BaSrCr4O8 (Immm)

The starting structure is that of BaCaGa4O8 (Imm2), with Ga replaced by Cr, and Ca replaced by Sr.

VASP relaxed the atoms and the lattice in PBE+U, with PBE PAW potentials (O, Cr_pv, Sr_sv, Ba_sv_GW), a 520 eV cutoff, Gaussian smearing of 0.05 eV, U = 3.7 eV on Cr d and 6×3×2 k-points along the computed cell's own vectors. r2SCAN was run once at that geometry, with no U, from the same starting spins. Its potential for Cr has the 3p shell in the core. The spins are collinear and spin–orbit coupling is left out, so no moment has an orbital part. An atom's moment is the part within a sphere round it, so the atoms' moments needn't add up to the cell's. In a test, such moments on V to Ni lay typically 0.2 to 0.4 μB from measured ordered moments. In a test, a search of spin orders like the one below ended with antiparallel spins for three in four known antiferromagnets, and with parallel ones for seven in eight ferromagnets.

Computing times, on virtual CPUs of a shared server
Method | k-points | Work | Runs | Total CPU time
PBE+U (VASP) | 6×3×2 | 1 cell of 28 atoms, relaxed | 8 | 6.6 h
r2SCAN (VASP) | 6×3×2 | 1 cell of 28 atoms, fixed geometry | 1 | 68 min
A total includes any relaxation, mostly from another method's geometry, and further runs for band edges, spin states, other properties or references, whose cells and meshes can differ.

The atoms moved far, or the cell changed much in shape, as it relaxed. So its bonds may not be those of the starting structure. The PBE+U formation energy is against the pure elements, each relaxed by the same method but with no U on Cr. It includes the fitted corrections of Wang et al. (2021) that the Materials Project uses: −0.687 eV for each O and −1.999 eV for each Cr. In a test on known compounds, such values lay typically 0.05 eV per atom from measured enthalpies, and over 0.18 in one case of ten. It doesn't show whether the crystal is stable against other compounds.

Net spin moment of the 28-atom cell: PBE+U gives 0.00 μB, r2SCAN gives 0.00 μB
Formation energy: PBE+U gives −2.446 eV/atom
Volume: PBE+U gives 14.36 Å³ per atom

In PBE+U the state given has antiparallel spins that cancel, and a gap at the computed k-points. Its spins started with sizes of 4 μB on Cr. The cell was doubled to hold this order. The crystal was first relaxed from a start with parallel spins, and two other patterns of signs were then tried at that geometry. The lower lay 4 meV per atom of Cr below the first state, so it was relaxed in its turn and is the one given. The first had parallel spins, with a net moment of 24.00 μB for this cell. So small a difference leaves the true order open. The relaxation kept the symmetry of the atoms and their starting spins. Any distortions of under 0.02 Å were then averaged out. The crystal started in the space group Imm2 and ended in Immm. That change may belong to this one state at 0 K, and need not be seen in a sample.

The crystal is orthorhombic (Immm). Its 28-atom cell in JSON:
{"lattice_angstrom": [[0.0, 0.0, -3.9586], [8.4617, 0.0, 0.0], [0.0, -12.0022, 0.0]], "species": ["O", "O", "O", "O", "O", "O", "O", "O", "O", "O", "O", "O", "O", "O", "O", "O", "Cr", "Cr", "Cr", "Cr", "Cr", "Cr", "Cr", "Cr", "Sr", "Sr", "Ba", "Ba"], "fractional": [[0.9629, 0.235, 0.8265], [0.4629, 0.265, 0.6735], [0.9629, 0.2833, 0.5], [0.4629, 0.2167, 0.0], [0.4629, 0.735, 0.6735], [0.9629, 0.765, 0.8265], [0.9629, 0.0, 0.63], [0.9629, 0.0, 0.37], [0.4629, 0.735, 0.3265], [0.9629, 0.765, 0.1735], [0.4629, 0.7833, 0.0], [0.9629, 0.7167, 0.5], [0.9629, 0.235, 0.1735], [0.4629, 0.265, 0.3265], [0.4629, 0.5, 0.13], [0.4629, 0.5, 0.87], [0.9629, 0.2195, 0.3397], [0.9629, 0.2195, 0.6603], [0.4629, 0.2805, 0.1603], [0.4629, 0.2805, 0.8397], [0.4629, 0.7195, 0.8397], [0.4629, 0.7195, 0.1603], [0.9629, 0.7805, 0.6603], [0.9629, 0.7805, 0.3397], [0.4629, 0.0, 0.5], [0.9629, 0.5, 0.0], [0.9629, 0.0, 0.0], [0.4629, 0.5, 0.5]]}

Spin moments in μB, in the same order of atoms:
PBE+U: −0.01 0.01 0.00 0.00 −0.01 0.01 0.00 0.00 0.01 −0.01 0.00 0.00 0.01 −0.01 0.00 0.00 2.86 −2.86 −2.86 2.86 −2.86 2.86 2.86 −2.86 0.00 0.00 0.00 0.00
r2SCAN: 0.00 0.00 0.00 0.00 0.00 0.00 0.00 0.00 0.00 0.00 0.00 0.00 0.00 0.00 0.00 0.00 2.75 −2.75 −2.75 2.75 −2.75 2.75 2.75 −2.75 0.00 0.00 0.00 0.00